Magnetic moments of MnTi3O7 (P21/m)

The starting structure is that of PbTi3O7 (P21/m), with Pb replaced by Mn.

Method
VASP relaxed the atoms and the lattice in PBE+U, with PBE PAW potentials (O, Ti_pv, Mn_pv), a 520 eV cutoff, Gaussian smearing of 0.05 eV, U = 3.9 eV on Mn d and 4×6×2 k-points along the computed cell's own vectors. r2SCAN was run once at that geometry, with no U, from the same starting spins. The spins are collinear and spin–orbit coupling is left out, so no moment has an orbital part. An atom's moment is the part within a sphere round it, so the atoms' moments needn't add up to the cell's. In a test, such moments on V to Ni lay typically 0.2 to 0.4 μB from measured ordered moments. In a test, a search of spin orders like the one below ended with antiparallel spins for three in four known antiferromagnets, and with parallel ones for seven in eight ferromagnets.

Computing times, on virtual CPUs of a shared server
Method | k-points | Work | Runs | Total CPU time
PBE+U (VASP) | 4×6×2 | 1 cell of 22 atoms, relaxed | 5 | 2 h
r2SCAN (VASP) | 4×6×2 | 1 cell of 22 atoms, fixed geometry | 1 | 45 min
A total includes any relaxation, mostly from another method's geometry, and further runs for band edges, spin states, other properties or references, whose cells and meshes can differ.

The PBE+U formation energy is against the pure elements, each relaxed by the same method but with no U on Mn. It includes the fitted corrections of Wang et al. (2021) that the Materials Project uses: −0.687 eV for each O and −1.668 eV for each Mn. In a test on known compounds, such values lay typically 0.05 eV per atom from measured enthalpies, and over 0.18 in one case of ten. It doesn't show whether the crystal is stable against other compounds.

Structure
The crystal is monoclinic (P21/m). Its 22-atom cell in POSCAR format:
MnTi3O7
1.0
6.5845 0 0.203
0 3.6782 0
-1.1914 0 10.8551
O Ti Mn
14 6 2
Direct
0.4878 0.75 0.0757
0.5122 0.25 0.9243
0.7579 0.75 0.3808
0.2421 0.25 0.6192
0.357 0.75 0.4837
0.643 0.25 0.5163
0.8454 0.75 0.9228
0.1546 0.25 0.0772
0.9418 0.75 0.6346
0.0582 0.25 0.3654
0.5491 0.75 0.7141
0.4509 0.25 0.2859
0.2204 0.75 0.8327
0.7796 0.25 0.1673
0.5651 0.75 0.8895
0.4349 0.25 0.1105
0.6897 0.75 0.5661
0.3103 0.25 0.4339
0.2318 0.75 0.6644
0.7682 0.25 0.3356
0.9419 0.75 0.1127
0.0581 0.25 0.8873

Spin moments in μB, in the same order of atoms:
PBE+U: 0.01 −0.01 0.00 0.00 0.00 0.00 0.01 −0.01 0.00 0.00 0.00 0.00 −0.01 0.01 0.00 0.01 0.00 0.00 −0.02 0.02 4.63 −4.63
r2SCAN: 0.01 −0.01 0.01 −0.01 0.00 0.00 0.01 −0.01 0.00 0.00 0.00 0.00 −0.02 0.02 −0.01 0.01 0.00 0.00 −0.03 0.03 4.54 −4.54

Results
Net spin moment of the 22-atom cell: PBE+U gives 0.00 μB, r2SCAN gives 0.00 μB
Formation energy: PBE+U gives −3.219 eV/atom
Volume: PBE+U gives 11.99 Å³ per atom

In PBE+U the state given has antiparallel spins that cancel, and a gap at the computed k-points. Its spins started with sizes of 5 μB on Mn. The crystal was first relaxed from a start with parallel spins, and one other pattern of signs was then tried at that geometry. That lay 8 meV per atom of Mn below the first state, so it was relaxed in its turn and is the one given. The first had parallel spins, with a net moment of 10.00 μB for this cell. So small a difference leaves the true order open. The relaxation kept the symmetry of the atoms and their starting spins. Any distortions of under 0.02 Å were then averaged out.